Crystal record: Ti3VO6 (Pm)

The starting structure is that of Ti2O3 (P2_1/m), with 1/4 of the Ti replaced by V in one ordered arrangement.

PBEsol: plane-wave DFT (VASP), gave the structure
PET-OMat-S: machine-learned potential, relaxed for itself
SCAN: meta-GGA DFT (VASP), at the PBEsol geometry

Computing times, on virtual CPUs of a shared server
Method | k-points | One run
PBEsol (VASP) | 7×11×4 | 3 min on 16 CPUs
SCAN (VASP) | 7×11×4 | 16 min on 8 CPUs
PET-OMat-S | n/a | under 1 s on 1 CPU
One run is the wall time to compute the 10-atom cell from scratch, at fixed geometry with those k-points, plus any analysis of its bands, orbitals and charges, which differs between methods.

The density of states is a broadened average over interpolated bands, and can be 20% or more from the value at the Fermi level itself. PBEsol often misses the gap of magnetic compounds like this one. The spins were started parallel, and another order may lie lower.

The crystal is monoclinic (Pm). Its primitive cell in extended XYZ format, in Å:
10
Lattice="0 -1.2214 4.7063 2.9033 0 0 0 7.629 -0.0011" pbc="T T T"
O 1.452 6.239 0.251
O 1.452 3.586 1.053
O 0 5.857 2.445
O 1.452 0.558 2.242
O 0 2.845 3.651
O 0 0.172 4.479
Ti 0 4.809 0.791
Ti 1.452 6.577 3.66
Ti 1.452 1.599 3.893
V 0 -0.205 1.063

At 0 K, PET-OMat-S finds no imaginary vibration in a supercell of 80 atoms.

Formation energy (eV/atom): PBEsol gives −2.803
Spin moment per atom (μB): PBEsol gives 0.01, SCAN gives 0.04
Volume per atom (Å³): PBEsol gives 10.42, PET-OMat-S gives 11.49
Bulk modulus (GPa): PET-OMat-S gives 105
Density of states at E_F (states/eV per atom): PBEsol gives 0.45, SCAN gives 0.29

It has no band gap in PBEsol, and the states at the Fermi level are mainly Ti d and V d.